Trigonal Mg3HfRh8 from first principles

This crystal was derived from Mg3HfCo8 (P3m1) by replacing Co by Rh.

PBEsol: plane-wave DFT (our DFT code), gave the structure
HSE06: hybrid DFT (our DFT code), at the PBEsol geometry
MACE-MPA-0: machine-learned potential, relaxed for itself
r2SCAN: meta-GGA DFT (GPAW), at the PBEsol geometry

Computing times, on virtual CPUs of a shared AMD EPYC server
Method | k-points | One run
PBEsol (our DFT code) | 8×8×4 | 91 s on 1 CPU
r2SCAN (GPAW) | 8×8×4 | not given
MS-B86bl (VASP) | 8×8×4 | not given
HSE06 (our DFT code) | 8×8×4 | 2.1 min on 12 CPUs
MACE-MPA-0 | n/a | under 1 s on 1 CPU
PBEsol+DMFT (w2dynamics) | 8×8×4 | not given
One run is the wall time to compute the 12-atom cell from scratch, at fixed geometry with those k-points, plus any analysis of its bands, orbitals and charges, which differs between methods. DMFT's k-points and times are for primitive cells, which can have fewer atoms, and one run covers its bands and all the iterations of its loop.

HSE06 tends to make a metal's bands too wide and its moments too large, so a GGA is often nearer to measurement. The density of states is a broadened average over interpolated bands, and can be 20% or more from the value at the Fermi level itself.

Trigonal, P3m1 (No. 156), with a = 5.094 Å, c = 8.328 Å
Mg 1a (0, 0, 0.004), 1a (0, 0, 0.361), 1b (1/3, 2/3, 0.485)
Rh 1c (2/3, 1/3, 0.431), 1c (2/3, 1/3, 0.931), 3d (0.0079, 0.5039, 0.177), 3d (0.3248, 0.1624, 0.682)
Hf 1b (1/3, 2/3, 0.856)

At 0 K, MACE-MPA-0 finds a vibration that is very soft or unstable.

Property | Method and value
Formation energy (eV/atom) | PBEsol gives −0.373, MACE-MPA-0 gives −0.399
Volume per atom (Å³) | PBEsol gives 15.60, MACE-MPA-0 gives 16.11
Bulk modulus (GPa) | MACE-MPA-0 gives 149
Density of states within 0.4 eV of E_F (states/eV per atom) | PBEsol gives 0.73, HSE06 gives 0.43, r2SCAN gives 0.66

It has no band gap in PBEsol, and the states at the Fermi level are mainly Rh d. It has none in HSE06 either. Dynamical mean-field theory (PBEsol+DMFT in w2dynamics; U = 4.5 eV and J = 0.67 eV on Rh d) describes the paramagnet at 600 K. Such results depend on U and J. The paramagnet is a Fermi liquid. It has a mass enhancement of 1.1 and no large unscreened d moment.